Relaxed structures: Zr8MnNi

A uniaxial stress strained Zr8MnNi along [010]. Positive strain is tensile. Indices refer to the conventional cell of the ordered crystal (C2/m). On the tetragonal axes of the simpler crystal in which Ni and Mn aren't told apart, [010] is of the type <001>. The atoms and the rest of the lattice relaxed, so that the only stress is the imposed one.

Zr8MnNi (C2/m), relaxed in r2SCAN (VASP):
{"group": "C2/m", "cell": {"a": 11.343, "b": 3.267, "c": 11.03, "beta": 92.16}, "sites": [["Mn", "2d", 0, 0.5, 0.5], ["Ni", "2a", 0, 0, 0], ["Zr", "4i", 0.0857, 0, 0.3323], ["Zr", "4i", 0.0924, 0.5, 0.8278], ["Zr", "4i", 0.1808, 0.5, 0.1017], ["Zr", "4i", 0.1829, 0, 0.6009]]}

Zr8MnNi (C2/m), relaxed in PBEsol (VASP):
{"group": "C2/m", "cell": {"a": 11.127, "b": 3.225, "c": 10.913, "beta": 91.1}, "sites": [["Mn", "2d", 0, 0.5, 0.5], ["Ni", "2a", 0, 0, 0], ["Zr", "4i", 0.0896, 0, 0.3274], ["Zr", "4i", 0.0958, 0.5, 0.824], ["Zr", "4i", 0.1797, 0.5, 0.1006], ["Zr", "4i", 0.1806, 0, 0.5983]]}

Zr8MnNi (C2/m), -1.5% uniaxial strain along [010], relaxed in r2SCAN (VASP):
{"group": "C2/m", "cell": {"a": 11.405, "b": 3.218, "c": 11.074, "beta": 92.37}, "sites": [["Mn", "2d", 0, 0.5, 0.5], ["Ni", "2a", 0, 0, 0], ["Zr", "4i", 0.0857, 0, 0.3324], ["Zr", "4i", 0.0926, 0.5, 0.828], ["Zr", "4i", 0.1803, 0.5, 0.1019], ["Zr", "4i", 0.1823, 0, 0.6008]]}

Zr8MnNi (C2/m), -1.5% uniaxial strain along [010], relaxed in PBEsol (VASP):
{"group": "C2/m", "cell": {"a": 11.183, "b": 3.176, "c": 10.966, "beta": 91.24}, "sites": [["Mn", "2d", 0, 0.5, 0.5], ["Ni", "2a", 0, 0, 0], ["Zr", "4i", 0.0897, 0, 0.3275], ["Zr", "4i", 0.0959, 0.5, 0.8242], ["Zr", "4i", 0.1794, 0.5, 0.1006], ["Zr", "4i", 0.1801, 0, 0.598]]}

Zr8MnNi (C2/m), -0.75% uniaxial strain along [010], relaxed in r2SCAN (VASP):
{"group": "C2/m", "cell": {"a": 11.374, "b": 3.242, "c": 11.054, "beta": 92.27}, "sites": [["Mn", "2d", 0, 0.5, 0.5], ["Ni", "2a", 0, 0, 0], ["Zr", "4i", 0.0857, 0, 0.3324], ["Zr", "4i", 0.0925, 0.5, 0.8279], ["Zr", "4i", 0.1805, 0.5, 0.1018], ["Zr", "4i", 0.1826, 0, 0.6009]]}

Zr8MnNi (C2/m), -0.75% uniaxial strain along [010], relaxed in PBEsol (VASP):
{"group": "C2/m", "cell": {"a": 11.155, "b": 3.201, "c": 10.94, "beta": 91.18}, "sites": [["Mn", "2d", 0, 0.5, 0.5], ["Ni", "2a", 0, 0, 0], ["Zr", "4i", 0.0896, 0, 0.3274], ["Zr", "4i", 0.0958, 0.5, 0.8241], ["Zr", "4i", 0.1795, 0.5, 0.1006], ["Zr", "4i", 0.1804, 0, 0.5981]]}

Zr8MnNi (C2/m), +0.75% uniaxial strain along [010], relaxed in r2SCAN (VASP):
{"group": "C2/m", "cell": {"a": 11.306, "b": 3.291, "c": 11.014, "beta": 91.97}, "sites": [["Mn", "2d", 0, 0.5, 0.5], ["Ni", "2a", 0, 0, 0], ["Zr", "4i", 0.086, 0, 0.332], ["Zr", "4i", 0.0925, 0.5, 0.8274], ["Zr", "4i", 0.181, 0.5, 0.1013], ["Zr", "4i", 0.1829, 0, 0.6008]]}

Zr8MnNi (C2/m), +0.75% uniaxial strain along [010], relaxed in PBEsol (VASP):
{"group": "C2/m", "cell": {"a": 11.1, "b": 3.249, "c": 10.888, "beta": 91.01}, "sites": [["Mn", "2d", 0, 0.5, 0.5], ["Ni", "2a", 0, 0, 0], ["Zr", "4i", 0.0896, 0, 0.3275], ["Zr", "4i", 0.0957, 0.5, 0.8239], ["Zr", "4i", 0.1799, 0.5, 0.1004], ["Zr", "4i", 0.1809, 0, 0.5984]]}

Zr8MnNi (C2/m), +1.5% uniaxial strain along [010], relaxed in r2SCAN (VASP):
{"group": "C2/m", "cell": {"a": 11.265, "b": 3.316, "c": 10.996, "beta": 91.73}, "sites": [["Mn", "2d", 0, 0.5, 0.5], ["Ni", "2a", 0, 0, 0], ["Zr", "4i", 0.0865, 0, 0.3311], ["Zr", "4i", 0.0925, 0.5, 0.8269], ["Zr", "4i", 0.1813, 0.5, 0.1008], ["Zr", "4i", 0.1824, 0, 0.6001]]}

Zr8MnNi (C2/m), +1.5% uniaxial strain along [010], relaxed in PBEsol (VASP):
{"group": "C2/m", "cell": {"a": 11.071, "b": 3.273, "c": 10.863, "beta": 90.9}, "sites": [["Mn", "2d", 0, 0.5, 0.5], ["Ni", "2a", 0, 0, 0], ["Zr", "4i", 0.0896, 0, 0.3275], ["Zr", "4i", 0.0957, 0.5, 0.8237], ["Zr", "4i", 0.18, 0.5, 0.1002], ["Zr", "4i", 0.1811, 0, 0.5985]]}

Zr8MnNi (C2/m), +1.5% uniaxial strain along [010], other dimensions held, relaxed in r2SCAN (VASP):
{"group": "C2/m", "cell": {"a": 11.342, "b": 3.316, "c": 11.031, "beta": 92.14}, "sites": [["Mn", "2d", 0, 0.5, 0.5], ["Ni", "2a", 0, 0, 0], ["Zr", "4i", 0.0852, 0, 0.333], ["Zr", "4i", 0.0921, 0.5, 0.8278], ["Zr", "4i", 0.1811, 0.5, 0.1014], ["Zr", "4i", 0.1835, 0, 0.6014]]}

Zr8MnNi (C2/m), +1.5% uniaxial strain along [010], other dimensions held, relaxed in PBEsol (VASP):
{"group": "C2/m", "cell": {"a": 11.127, "b": 3.273, "c": 10.913, "beta": 91.11}, "sites": [["Mn", "2d", 0, 0.5, 0.5], ["Ni", "2a", 0, 0, 0], ["Zr", "4i", 0.0889, 0, 0.3283], ["Zr", "4i", 0.0954, 0.5, 0.8242], ["Zr", "4i", 0.1799, 0.5, 0.1004], ["Zr", "4i", 0.1813, 0, 0.5987]]}
